Relaxed structures: ScNi2Pt2Au

Biaxial strain was applied to ScNi2Pt2Au in the (001) plane. Positive strain is tensile. The atoms and the rest of the lattice relaxed, so that the only stress is the imposed one.

ScNi2Pt2Au (Imm2), +0.8% biaxial strain in the (001) plane, relaxed in r2SCAN:
{"group": "Imm2", "cell": {"a": 4.903, "b": 5.334, "c": 6.908}, "sites": [["Au", "2b", 0, 0.5, 0.2411], ["Ni", "4c", 0.2494, 0, 0.3778], ["Pt", "4d", 0, 0.2506, 0.6261], ["Sc", "2a", 0, 0, 0.001]]}

ScNi2Pt2Au (Imm2), +0.8% biaxial strain in the (001) plane, relaxed in PBEsol:
{"group": "Imm2", "cell": {"a": 4.882, "b": 5.287, "c": 6.881}, "sites": [["Au", "2b", 0, 0.5, 0.2426], ["Ni", "4c", 0.25, 0, 0.3776], ["Pt", "4d", 0, 0.2505, 0.6256], ["Sc", "2a", 0, 0, 0.0008]]}

ScNi2Pt2Au (Imm2), +0.8% biaxial strain in the (001) plane, relaxed in r2SCAN+rVV10:
{"group": "Imm2", "cell": {"a": 4.884, "b": 5.313, "c": 6.881}, "sites": [["Au", "2b", 0, 0.5, 0.2415], ["Ni", "4c", 0.2494, 0, 0.3777], ["Pt", "4d", 0, 0.2505, 0.626], ["Sc", "2a", 0, 0, 0.0011]]}

ScNi2Pt2Au (Imm2), +0.8% biaxial strain in the (001) plane, relaxed in HSE06:
{"group": "Imm2", "cell": {"a": 4.894, "b": 5.316, "c": 6.938}, "sites": [["Au", "2b", 0, 0.5, 0.7561], ["Ni", "4c", 0.2492, 0, 0.6232], ["Pt", "4d", 0, 0.2501, 0.3742], ["Sc", "2a", 0, 0, 0.9991]]}

ScNi2Pt2Au (Imm2), +1.6% biaxial strain in the (001) plane, relaxed in r2SCAN:
{"group": "Imm2", "cell": {"a": 4.942, "b": 5.376, "c": 6.853}, "sites": [["Au", "2b", 0, 0.5, 0.24], ["Ni", "4c", 0.2493, 0, 0.3779], ["Pt", "4d", 0, 0.2507, 0.6263], ["Sc", "2a", 0, 0, 0.0016]]}

ScNi2Pt2Au (Imm2), +1.6% biaxial strain in the (001) plane, relaxed in PBEsol:
{"group": "Imm2", "cell": {"a": 4.921, "b": 5.329, "c": 6.826}, "sites": [["Au", "2b", 0, 0.5, 0.2416], ["Ni", "4c", 0.25, 0.5, 0.8777], ["Pt", "4d", 0, 0.2506, 0.6257], ["Sc", "2a", 0, 0, 0.0015]]}

ScNi2Pt2Au (Imm2), +1.6% biaxial strain in the (001) plane, relaxed in r2SCAN+rVV10:
{"group": "Imm2", "cell": {"a": 4.923, "b": 5.356, "c": 6.826}, "sites": [["Au", "2b", 0, 0.5, 0.2404], ["Ni", "4c", 0.2493, 0, 0.3778], ["Pt", "4d", 0, 0.2506, 0.6261], ["Sc", "2a", 0, 0, 0.0018]]}

ScNi2Pt2Au (Imm2), +1.6% biaxial strain in the (001) plane, relaxed in HSE06:
{"group": "Imm2", "cell": {"a": 4.933, "b": 5.358, "c": 6.885}, "sites": [["Au", "2b", 0, 0.5, 0.2428], ["Ni", "4c", 0.2491, 0, 0.3769], ["Pt", "4d", 0, 0.2501, 0.626], ["Sc", "2a", 0, 0, 0.0014]]}

ScNi2Pt2Au (Imm2), +2.4% biaxial strain in the (001) plane, relaxed in r2SCAN:
{"group": "Imm2", "cell": {"a": 4.98, "b": 5.419, "c": 6.798}, "sites": [["Au", "2b", 0, 0.5, 0.2391], ["Ni", "4c", 0.2491, 0, 0.3779], ["Pt", "4d", 0, 0.2508, 0.6264], ["Sc", "2a", 0, 0, 0.0022]]}

ScNi2Pt2Au (Imm2), +2.4% biaxial strain in the (001) plane, relaxed in PBEsol:
{"group": "Imm2", "cell": {"a": 4.959, "b": 5.371, "c": 6.772}, "sites": [["Au", "2b", 0, 0.5, 0.2408], ["Ni", "4c", 0.25, 0.5, 0.8778], ["Pt", "4d", 0, 0.2507, 0.6258], ["Sc", "2a", 0, 0, 0.0021]]}

ScNi2Pt2Au (Imm2), +2.4% biaxial strain in the (001) plane, relaxed in r2SCAN+rVV10:
{"group": "Imm2", "cell": {"a": 4.962, "b": 5.398, "c": 6.772}, "sites": [["Au", "2b", 0, 0.5, 0.2395], ["Ni", "4c", 0.2492, 0, 0.3778], ["Pt", "4d", 0, 0.2507, 0.6263], ["Sc", "2a", 0, 0, 0.0024]]}

ScNi2Pt2Au (Imm2), +2.4% biaxial strain in the (001) plane, relaxed in HSE06:
{"group": "Imm2", "cell": {"a": 4.972, "b": 5.401, "c": 6.834}, "sites": [["Au", "2b", 0, 0.5, 0.758], ["Ni", "4c", 0.249, 0, 0.6231], ["Pt", "4d", 0, 0.2501, 0.3738], ["Sc", "2a", 0, 0, 0.9981]]}

ScNi2Pt2Au (Imm2), +2.4% biaxial strain in the (001) plane, other dimensions held, relaxed in r2SCAN:
{"group": "Imm2", "cell": {"a": 4.98, "b": 5.419, "c": 6.966}, "sites": [["Au", "2b", 0, 0.5, 0.2392], ["Ni", "4c", 0.2493, 0, 0.3784], ["Pt", "4d", 0, 0.2508, 0.6266], ["Sc", "2a", 0, 0, 0.0007]]}

ScNi2Pt2Au (Imm2), +2.4% biaxial strain in the (001) plane, other dimensions held, relaxed in PBEsol:
{"group": "Imm2", "cell": {"a": 4.959, "b": 5.371, "c": 6.938}, "sites": [["Au", "2b", 0, 0.5, 0.2412], ["Ni", "4c", 0.2498, 0.5, 0.8782], ["Pt", "4d", 0, 0.2507, 0.626], ["Sc", "2a", 0, 0, 0.0005]]}

ScNi2Pt2Au (Imm2), +2.4% biaxial strain in the (001) plane, other dimensions held, relaxed in r2SCAN+rVV10:
{"group": "Imm2", "cell": {"a": 4.962, "b": 5.398, "c": 6.938}, "sites": [["Au", "2b", 0, 0.5, 0.2398], ["Ni", "4c", 0.2494, 0, 0.3782], ["Pt", "4d", 0, 0.2507, 0.6264], ["Sc", "2a", 0, 0, 0.0009]]}

ScNi2Pt2Au (Imm2), +2.4% biaxial strain in the (001) plane, other dimensions held, relaxed in HSE06:
{"group": "Imm2", "cell": {"a": 4.972, "b": 5.401, "c": 6.993}, "sites": [["Au", "2b", 0, 0.5, 0.7573], ["Ni", "4c", 0.2492, 0, 0.6228], ["Pt", "4d", 0, 0.2502, 0.3738], ["Sc", "2a", 0, 0, 0.9994]]}
